Relaxed structures: Cd6S2Se3Te

One point defect at a time was put into Cd6S2Se3Te: Cd vacancy (site 6 of 6); Se interstitial. The perfect cell has 48 atoms. Its lattice was held, and the atoms relaxed.

Cd6S2Se3Te (P3m1), relaxed in r2SCAN:
{"group": "P3m1", "cell": {"a": 4.325, "c": 21.221}, "sites": [["Cd", "1a", 0, 0, 0.0056], ["Cd", "1a", 0, 0, 0.4946], ["Cd", "1b", "1/3", "2/3", 0.1599], ["Cd", "1b", "1/3", "2/3", 0.6612], ["Cd", "1c", "2/3", "1/3", 0.3273], ["Cd", "1c", "2/3", "1/3", 0.8505], ["S", "1a", 0, 0, 0.8854], ["S", "1b", "1/3", "2/3", 0.0399], ["Se", "1a", 0, 0, 0.3695], ["Se", "1b", "1/3", "2/3", 0.5368], ["Se", "1c", "2/3", "1/3", 0.2022], ["Te", "1c", "2/3", "1/3", 0.7171]]}

Cd6S2Se3Te (P3m1), relaxed in r2SCAN+D3(BJ):
{"group": "P3m1", "cell": {"a": 4.301, "c": 21.106}, "sites": [["Cd", "1a", 0, 0, 0.3389], ["Cd", "1a", 0, 0, 0.8401], ["Cd", "1b", "1/3", "2/3", 0.5054], ["Cd", "1b", "1/3", "2/3", 0.9943], ["Cd", "1c", "2/3", "1/3", 0.1493], ["Cd", "1c", "2/3", "1/3", 0.6728], ["S", "1a", 0, 0, 0.9602], ["S", "1b", "1/3", "2/3", 0.1146], ["Se", "1a", 0, 0, 0.4633], ["Se", "1b", "1/3", "2/3", 0.6305], ["Se", "1c", "2/3", "1/3", 0.7979], ["Te", "1c", "2/3", "1/3", 0.2826]]}

A neutral Cd vacancy (site 6 of 6) in Cd6S2Se3Te (P3m1), 48-atom cell, relaxed in r2SCAN:
{"group": "P3m1", "cell": {"a": 8.649, "c": 21.221}, "sites": [["Cd", "1a", 0, 0, 0.3253], ["Cd", "1b", "1/3", "2/3", 0.1579], ["Cd", "1b", "1/3", "2/3", 0.6611], ["Cd", "1c", "2/3", "1/3", 0.0035], ["Cd", "1c", "2/3", "1/3", 0.4965], ["Cd", "3d", 0.0107, 0.5054, 0.859], ["Cd", "3d", 0.1664, 0.3328, 0.0008], ["Cd", "3d", 0.1668, 0.3335, 0.4931], ["Cd", "3d", 0.313, 0.1565, 0.6618], ["Cd", "3d", 0.3336, 0.1668, 0.1575], ["Cd", "3d", 0.5008, 0.0016, 0.326], ["S", "1b", "1/3", "2/3", 0.0391], ["S", "1c", "2/3", "1/3", 0.8829], ["S", "3d", 0.1658, 0.3317, 0.8825], ["S", "3d", 0.3334, 0.1667, 0.0384], ["Se", "1a", 0, 0, 0.2011], ["Se", "1b", "1/3", "2/3", 0.537], ["Se", "1c", "2/3", "1/3", 0.3715], ["Se", "3d", 0.1666, 0.3333, 0.369], ["Se", "3d", 0.3309, 0.1654, 0.538], ["Se", "3d", 0.5002, 0.0004, 0.2018], ["Te", "1a", 0, 0, 0.7342], ["Te", "3d", 0.502, 0.004, 0.7182]]}

A neutral Cd vacancy (site 6 of 6) in Cd6S2Se3Te (P3m1), 48-atom cell, relaxed in PBEsol:
{"group": "P3m1", "cell": {"a": 8.563, "c": 21.068}, "sites": [["Cd", "1a", 0, 0, 0.3253], ["Cd", "1b", "1/3", "2/3", 0.157], ["Cd", "1b", "1/3", "2/3", 0.6619], ["Cd", "1c", "2/3", "1/3", 0.0026], ["Cd", "1c", "2/3", "1/3", 0.4976], ["Cd", "3d", 0.0122, 0.5061, 0.8586], ["Cd", "3d", 0.1664, 0.3329, 0.9996], ["Cd", "3d", 0.1668, 0.3335, 0.4935], ["Cd", "3d", 0.3098, 0.1549, 0.6628], ["Cd", "3d", 0.3336, 0.1668, 0.1568], ["Cd", "3d", 0.501, 0.002, 0.326], ["S", "1b", "1/3", "2/3", 0.0382], ["S", "1c", "2/3", "1/3", 0.8822], ["S", "3d", 0.1639, 0.3279, 0.8812], ["S", "3d", 0.3332, 0.1666, 0.0378], ["Se", "1a", 0, 0, 0.201], ["Se", "1b", "1/3", "2/3", 0.5377], ["Se", "1c", "2/3", "1/3", 0.3723], ["Se", "3d", 0.1667, 0.3333, 0.3693], ["Se", "3d", 0.3302, 0.1651, 0.5391], ["Se", "3d", 0.5002, 0.0004, 0.2016], ["Te", "1a", 0, 0, 0.7377], ["Te", "3d", 0.5024, 0.0049, 0.7188]]}

A neutral Cd vacancy (site 6 of 6) in Cd6S2Se3Te (P3m1), 48-atom cell, relaxed in r2SCAN+D3(BJ):
{"group": "P3m1", "cell": {"a": 8.601, "c": 21.106}, "sites": [["Cd", "1a", 0, 0, 0.3252], ["Cd", "1b", "1/3", "2/3", 0.1571], ["Cd", "1b", "1/3", "2/3", 0.6613], ["Cd", "1c", "2/3", "1/3", 0.003], ["Cd", "1c", "2/3", "1/3", 0.4978], ["Cd", "3d", 0.0114, 0.5057, 0.8587], ["Cd", "3d", 0.166, 0.3321, 0], ["Cd", "3d", 0.1666, 0.3333, 0.4933], ["Cd", "3d", 0.3094, 0.1547, 0.6628], ["Cd", "3d", 0.3337, 0.1669, 0.1572], ["Cd", "3d", 0.5011, 0.0022, 0.3261], ["S", "1b", "1/3", "2/3", 0.038], ["S", "1c", "2/3", "1/3", 0.8822], ["S", "3d", 0.1641, 0.3282, 0.8813], ["S", "3d", 0.3334, 0.1667, 0.038], ["Se", "1a", 0, 0, 0.2009], ["Se", "1b", "1/3", "2/3", 0.537], ["Se", "1c", "2/3", "1/3", 0.3724], ["Se", "3d", 0.1666, 0.3333, 0.3691], ["Se", "3d", 0.3301, 0.1651, 0.5389], ["Se", "3d", 0.5001, 0.0002, 0.2016], ["Te", "1a", 0, 0, 0.7379], ["Te", "3d", 0.5022, 0.0044, 0.7184]]}

A neutral Se interstitial in Cd6S2Se3Te (P3m1), 48-atom cell, relaxed in r2SCAN:
49
Lattice="8.6492 0 0 -4.3246 7.4905 0 0 0 21.221" pbc="T T T"
Cd -2.134 3.799 0.138
Cd 2.18 3.772 0.091
Cd 0.036 0.012 0.159
Cd 4.332 0.01 0.197
S 0.022 2.523 0.826
S 4.346 2.525 0.791
S 2.183 6.258 0.824
S -2.142 6.266 0.881
Cd 4.316 2.439 3.318
Cd -0.01 2.484 3.365
Cd -2.156 6.232 3.414
Cd 2.118 6.238 3.356
Se 4.294 4.952 4.101
Se 6.473 1.232 4.24
Se 2.154 1.24 4.251
Se -0.01 4.969 4.278
Cd 4.216 4.851 6.695
Cd 2.117 1.176 6.899
Cd 6.442 1.188 6.896
Cd -0.076 4.927 6.929
Se 4.274 7.321 7.597
Se 2.11 3.678 7.749
Se 6.357 3.704 7.696
Se -0.044 7.432 7.8
Cd 4.287 7.133 10.226
Se -0.04 2.327 10.435
Cd 2.216 3.692 10.424
Cd 6.298 3.719 10.362
Cd -0.024 7.411 10.441
Se 2.117 6.135 11.345
Se 4.254 2.401 11.404
Se -2.181 6.154 11.361
Se -0.948 1.913 12.636
Cd 2.541 6.818 13.916
Cd -2.072 6.167 14.026
Cd 4.411 2.575 14.058
Cd 0.275 2.835 14.738
Te 4.33 5.106 15.184
Te 0.306 5.465 15.249
Te 2.343 1.194 15.306
Te 6.536 1.563 15.578
Cd 4.377 5.049 18.035
Cd 0.043 5.084 18.039
Cd 2.25 1.301 18.109
Cd 6.531 1.274 18.35
S 0.084 0.034 18.84
S -2.105 3.84 18.817
S 2.205 3.809 18.766
S 4.36 0.04 18.901

A neutral Se interstitial in Cd6S2Se3Te (P3m1), 48-atom cell, relaxed in PBEsol:
49
Lattice="8.5631 0 0 -4.2815 7.4158 0 0 0 21.0677" pbc="T T T"
Cd 2.15 3.724 0.09
Cd -2.118 3.751 0.132
Cd 0.027 0.004 0.157
Cd 4.283 0 0.195
S 0.014 2.489 0.813
S 4.297 2.492 0.776
S 2.154 6.186 0.811
S -2.128 6.194 0.869
Cd 4.268 2.408 3.283
Cd -0.015 2.453 3.332
Cd 2.09 6.171 3.322
Cd -2.14 6.165 3.383
Se 4.245 4.897 4.07
Se 2.128 1.224 4.219
Se 6.404 1.215 4.209
Se -0.014 4.913 4.246
Cd 4.166 4.801 6.643
Cd 2.101 1.171 6.843
Cd 6.376 1.173 6.84
Cd -0.075 4.88 6.872
Se 4.236 7.251 7.541
Se 6.292 3.666 7.636
Se 2.083 3.643 7.709
Se -0.044 7.358 7.749
Cd 4.239 7.06 10.142
Cd 6.244 3.706 10.269
Se -0.043 2.304 10.369
Cd 2.203 3.651 10.359
Cd -0.011 7.34 10.365
Se 4.237 2.381 11.33
Se -2.155 6.106 11.289
Se 2.103 6.078 11.284
Se -0.961 1.934 12.586
Cd 2.605 6.861 13.789
Cd -2.038 6.023 13.92
Cd 4.315 2.537 13.953
Cd 0.321 2.849 14.645
Te 4.253 5.052 15.08
Te 0.371 5.469 15.14
Te 2.307 1.118 15.206
Te 6.472 1.637 15.481
Cd 0.033 5.016 17.9
Cd 4.328 4.986 17.917
Cd 2.223 1.284 17.99
Cd 6.459 1.238 18.229
S 2.175 3.762 18.625
S 0.079 0.023 18.698
S -2.09 3.786 18.672
S 4.307 0.024 18.76

A neutral Se interstitial in Cd6S2Se3Te (P3m1), 48-atom cell, relaxed in r2SCAN+D3(BJ):
49
Lattice="8.601 0 0 -4.3005 7.4487 0 0 0 21.1061" pbc="T T T"
Cd 2.166 3.747 0.082
Cd -2.121 3.78 0.143
Cd 0.037 0.008 0.161
Cd 4.306 0.005 0.193
S 0.022 2.506 0.818
S 4.322 2.508 0.774
S 2.169 6.22 0.81
S -2.129 6.232 0.883
Cd 4.289 2.417 3.29
Cd -0.01 2.469 3.345
Cd 2.099 6.203 3.331
Cd -2.141 6.201 3.407
Se 4.267 4.922 4.061
Se 2.142 1.237 4.237
Se 6.436 1.225 4.216
Se -0.009 4.938 4.262
Cd 4.179 4.814 6.64
Cd 2.102 1.174 6.875
Cd 6.404 1.18 6.86
Cd -0.081 4.896 6.901
Se 4.247 7.271 7.547
Se 2.095 3.662 7.723
Se 6.309 3.683 7.651
Se -0.046 7.39 7.763
Cd 4.241 7.072 10.162
Cd 6.244 3.69 10.303
Se -0.048 2.3 10.361
Cd 2.192 3.666 10.39
Cd -0.028 7.358 10.39
Se -2.181 6.112 11.295
Se 2.095 6.096 11.313
Se 4.22 2.374 11.353
Se -0.946 1.939 12.573
Cd 2.574 6.862 13.85
Cd -2.049 6.078 13.94
Cd 4.383 2.547 13.993
Cd 0.335 2.861 14.64
Te 4.291 5.08 15.099
Te 2.329 1.152 15.215
Te 0.343 5.48 15.16
Te 6.535 1.632 15.519
Cd 0.035 5.045 17.927
Cd 4.356 5.015 17.933
Cd 2.234 1.293 18.003
Cd 6.492 1.254 18.268
S 0.087 0.026 18.737
S -2.093 3.816 18.718
S 2.19 3.785 18.652
S 4.328 0.031 18.792
